Crystal record: TaSbO5 (I4mm)

TaSbO5 was derived from TaNbO5 (I4mm; itself made from Ta2O5 by substitution) by replacing Nb by Sb.

We optimised the atoms and lattice with plane-wave PBEsol in GPAW, keeping the symmetry. We then ran the hybrid HSE06@PBE (GPAW) and r2SCAN+rVV10 (VASP) on the result. For comparison we relaxed it with the machine-learned potential SevenNet-0.

Computing times, on virtual CPUs of a shared server
Method | k-points | One run
PBEsol (GPAW) | 6×6×6 | 4.1 min on 2 CPUs
r2SCAN+rVV10 (VASP) | 6×6×6 | not given
HSE06@PBE (GPAW) | 4×4×4 | 5.6 min on 4 CPUs
SevenNet-0 | n/a | under 1 s on 1 CPU
One run is the wall time to compute the 7-atom cell from scratch, at fixed geometry with those k-points, plus any analysis of its bands, orbitals and charges, which differs between methods.

A machine-learned potential finds that this structure, once disturbed, distorts and gains at least 73 meV per atom.

{"space_group": "I4mm (No. 107)", "abc_angstrom": [5.283, 5.283, 9.235], "angles": [90, 90, 90], "sites": [["O", "2a", 0, 0, 0.0004], ["O", "8c", 0.2497, 0.2497, 0.2513], ["Sb", "2a", 0, 0, 0.793], ["Ta", "2a", 0, 0, 0.2014]]}

Ta has 5 O at 1.86 to 1.92 Å; Sb has 5 O at 1.91 to 1.92 Å.

Property | Method and value
Band gap (eV) | PBEsol gives 2.00, HSE06@PBE gives 3.92, r2SCAN+rVV10 gives 2.51
Formation energy (eV/atom) | PBEsol gives −1.906
Volume per atom (Å³) | PBEsol gives 18.41, SevenNet-0 gives 18.85
Harmonic-mean electron mass (m_e) | PBEsol gives 0.979
Highest TO phonon at Γ (cm⁻¹) | SevenNet-0 gives 996

In PBEsol the gap is indirect; the valence edge is mainly O p; the conduction edge is mainly Sb s, Ta d and O p.

At 0 K, local-orbital PBE in the program CP2K finds it unstable, with imaginary vibration at the zone centre (down to 161i cm⁻¹).